Relaxed structures: Si

Films of Si with (110) faces were cut to different thicknesses. Hydrogen caps every broken bond. The in-plane lattice was held at the bulk's, and all atoms relaxed.

The (110) surface of Si (Ia-3), 7.1 Å film, hydrogen-capped, relaxed in PBE (VASP):
20
Lattice="5.7683 0 0 -1.9228 5.4384 0 0 0 21.3437" pbc="T T F"
H -0.063 1.877 6.29
H 3.355 2.442 6.508
H 1.297 0.075 6.949
Si 4.571 1.99 7.257
H 2.687 4.214 7.748
Si 4.081 0.012 8.415
Si -0.158 5.426 8.37
Si -0.634 3.238 9.141
Si 1.289 1.9 9.703
Si 3.234 2.962 10.584
Si 2.535 5.195 10.76
Si 0.634 0.819 11.64
Si 0.634 4.92 12.203
Si 3.61 2.707 12.929
Si 0.158 2.732 12.973
H 3.081 3.944 13.596
Si 3.12 0.73 14.086
H 0.626 2.644 14.395
H 4.336 0.277 14.835
H 1.986 0.843 15.054

The (110) surface of Si (Ia-3), 9.4 Å film, hydrogen-capped, relaxed in PBE (VASP):
24
Lattice="5.7683 0 0 -1.9228 5.4384 0 0 0 23.7018" pbc="T T F"
H 0.005 1.988 6.323
H 3.425 2.55 6.524
H 1.255 0.134 7.006
Si 4.627 2.072 7.279
H 2.696 4.267 7.641
Si 4.11 0.052 8.343
Si 1.794 0.041 8.402
Si -0.581 3.289 9.197
Si 1.345 1.952 9.755
Si 3.288 3.02 10.662
Si 2.546 5.236 10.681
Si 0.603 0.859 11.658
Si 0.609 4.933 12.044
Si 3.674 2.747 13.039
Si 0.242 2.786 13.021
Si 3.315 0.559 13.946
Si 3.294 4.627 14.505
Si 1.363 0.345 15.3
Si 0.601 2.532 15.359
H -0.721 2.604 16.06
Si 2.334 3.694 16.422
H -0.292 5.306 16.696
H 3.186 2.72 17.178
H 1.873 4.746 17.379

The (110) surface of Si (Ia-3), 11.8 Å film, hydrogen-capped, relaxed in PBE (VASP):
28
Lattice="5.7683 0 0 -1.9228 5.4384 0 0 0 26.0599" pbc="T T F"
H -0.039 1.909 6.296
H 3.385 2.487 6.51
H 1.23 0.1 7.009
Si 4.591 2.012 7.261
H 2.663 4.215 7.678
Si 4.074 0.01 8.363
Si -0.164 5.431 8.408
Si -0.614 3.233 9.169
Si 1.295 1.891 9.777
Si 3.256 2.974 10.621
Si 2.508 5.189 10.704
Si 0.568 0.8 11.697
Si 0.577 4.875 12.089
Si 3.642 2.714 12.98
Si 0.204 2.725 13.08
Si 3.268 0.563 13.971
Si 3.277 4.638 14.363
Si 1.337 0.249 15.355
Si 0.589 2.464 15.439
Si 2.55 3.547 16.283
Si 4.46 2.206 16.89
Si 4.01 0.007 17.652
Si -0.229 5.428 17.697
H 1.183 1.223 18.382
Si -0.746 3.427 18.799
H 2.615 5.338 19.051
H 0.461 2.951 19.549
H 3.885 3.53 19.764

The (110) surface of Si (Ia-3), 14.1 Å film, hydrogen-capped, relaxed in PBE (VASP):
32
Lattice="5.7683 0 0 -1.9228 5.4384 0 0 0 28.4179" pbc="T T F"
H -0.02 1.959 6.308
H 3.403 2.533 6.519
H 1.25 0.131 7.003
Si 4.608 2.057 7.27
H 2.683 4.257 7.676
Si 1.776 0.032 8.403
Si 4.092 0.049 8.362
Si -0.597 3.275 9.182
Si 1.315 1.931 9.77
Si 3.269 3.017 10.632
Si 2.523 5.237 10.703
Si 0.593 0.832 11.689
Si 0.616 4.94 12.12
Si 0.235 2.758 13.041
Si 3.661 2.768 12.993
Si 3.315 0.619 14.023
Si 3.324 4.691 14.395
Si 1.39 0.295 15.425
Si 0.6 2.5 15.377
Si 2.53 3.587 16.298
Si 4.432 2.196 16.729
Si 4.096 0.046 17.715
Si 1.755 0.009 17.786
Si -0.541 3.243 18.648
Si 1.364 1.888 19.236
Si 3.284 3.044 20.015
Si 2.528 5.234 20.056
H 1.196 5.308 20.742
Si 0.403 0.951 21.147
H 3.553 2.581 21.415
H -0.669 5.413 21.899
H -0.069 1.994 22.11
